Trigonal Nb10Si7 from first principles

Nb10Si7 was modelled from Nb10Ge7 (P-31m) by replacing Ge by Pb, then replacing Pb by Si.

How was it computed?
We optimised the atoms and lattice with plane-wave r2SCAN in our DFT code, keeping the symmetry. For comparison we relaxed it with the hybrid HSE06 (our DFT code), PBEsol (our DFT code) and the machine-learned potential PET-OMat-S.

Computing times, on virtual CPUs of a shared AMD EPYC server
Method | k-points | One run
r2SCAN (our DFT code) | 5×5×5 | 52 s on 1 CPU
PBEsol (our DFT code) | 5×5×5 | 24 s on 1 CPU
r2SCAN+SOC (our DFT code) | 5×5×5 | 67 s on 2 CPUs
TM (VASP) | 5×5×5 | not given
HSE06 (our DFT code) | 5×5×5 | 46 s on 8 CPUs
PET-OMat-S | n/a | under 1 s on 1 CPU
One run is the wall time to compute the 17-atom cell from scratch, at fixed geometry with those k-points, plus any analysis of its bands, orbitals and charges, which differs between methods.

HSE06 tends to make a metal's bands too wide and its moments too large, so a GGA is often nearer to measurement. The density of states is a broadened average over interpolated bands, and can be 20% or more from the value at the Fermi level itself.

What does the calculation predict?
Property | r2SCAN | HSE06 | PBEsol | PET-OMat-S
Formation energy (eV/atom) | −0.670 | −0.745 | −0.692 | −0.598
Volume per atom (Å³) | 15.98 | 15.79 | 15.70 | 16.25
Bulk modulus (GPa) | 198 | 207 | 201 | 182
Density of states within 0.4 eV of E_F (states/eV per atom) | 0.45 | 0.38 | 0.49 | n/a
Shear modulus (GPa) | 116 | 118 | 117 | 102
Debye temperature from elasticity (K) | 538 | 543 | 541 | 507
Highest phonon at Γ (cm⁻¹) | n/a | 448 | 445 | 419

It has no band gap in r2SCAN, and the states at the Fermi level are mainly Nb d. It has none in HSE06 either.

What is known of its stability?
At 0 K, PBEsol finds no imaginary vibration at the zone centre.

Where are the atoms?
{"space_group": "P-31m (No. 162)", "abc_angstrom": [7.684, 7.684, 5.312], "angles": [90, 90, 120], "sites": [["Si", "1a", 0, 0, 0], ["Si", "6k", 0, 0.6069, 0.2482], ["Nb", "2c", 0.3333, 0.6667, 0], ["Nb", "2d", 0.3333, 0.6667, 0.5], ["Nb", "6k", 0, 0.2614, 0.2667]]}